Relaxed structures: TiTaNbRh

The amount of Au in TiTaNbRh was varied, by putting it in place of one Rh atom in cells of 32 and 16 atoms. In each cell the atoms and the lattice relaxed.

Au substituting for Rh in TiTaNbRh (P4mm), 12.5% Au, relaxed in r2SCAN (VASP):
{"group": "I4mm", "cell": {"a": 9.086, "c": 12.861}, "sites": [["Au", "2a", 0, 0, 0.1179], ["Nb", "2a", 0, 0, 0.3721], ["Nb", "2a", 0, 0, 0.8765], ["Nb", "4b", 0, 0.5, 0.3751], ["Nb", "8c", 0.25, 0.25, 0.8755], ["Rh", "2a", 0, 0, 0.6224], ["Rh", "4b", 0, 0.5, 0.1227], ["Rh", "8c", 0.246, 0.246, 0.6238], ["Ta", "8d", 0, 0.2495, 0.7458], ["Ta", "8d", 0, 0.2543, 0.246], ["Ti", "8d", 0, 0.2493, 0.4995], ["Ti", "8d", 0, 0.2551, 0.0001]]}

Au substituting for Rh in TiTaNbRh (P4mm), 12.5% Au, relaxed in PBEsol (GPAW):
{"group": "I4mm", "cell": {"a": 9.041, "c": 12.716}, "sites": [["Au", "2a", 0, 0, 0.1321], ["Nb", "2a", 0, 0, 0.3732], ["Nb", "2a", 0, 0, 0.8775], ["Nb", "4b", 0, 0.5, 0.3746], ["Nb", "8c", 0.25, 0.25, 0.8742], ["Rh", "2a", 0, 0, 0.628], ["Rh", "4b", 0, 0.5, 0.1277], ["Rh", "8c", 0.2463, 0.2463, 0.6268], ["Ta", "8d", 0, 0.2496, 0.5037], ["Ta", "8d", 0, 0.2544, 0.0035], ["Ti", "8d", 0, 0.2494, 0.7508], ["Ti", "8d", 0, 0.2552, 0.2503]]}

Au substituting for Rh in TiTaNbRh (P4mm), 25% Au, relaxed in r2SCAN (VASP):
{"group": "I4mm", "cell": {"a": 6.467, "c": 12.784}, "sites": [["Au", "2a", 0, 0, 0.3683], ["Nb", "2a", 0, 0, 0.1273], ["Nb", "2a", 0, 0, 0.6205], ["Nb", "4b", 0, 0.5, 0.1261], ["Rh", "2a", 0, 0, 0.8719], ["Rh", "4b", 0, 0.5, 0.3748], ["Ta", "8c", 0.2451, 0.2451, 0.9973], ["Ti", "8c", 0.2437, 0.2437, 0.7487]]}

Au substituting for Rh in TiTaNbRh (P4mm), 25% Au, relaxed in PBEsol (GPAW):
{"group": "I4mm", "cell": {"a": 6.433, "c": 12.644}, "sites": [["Au", "2a", 0, 0, 0.3682], ["Nb", "2a", 0, 0, 0.1279], ["Nb", "2a", 0, 0, 0.6206], ["Nb", "4b", 0, 0.5, 0.1264], ["Rh", "2a", 0, 0, 0.8715], ["Rh", "4b", 0, 0.5, 0.3743], ["Ta", "8c", 0.2451, 0.2451, 0.9977], ["Ti", "8c", 0.2436, 0.2436, 0.7483]]}
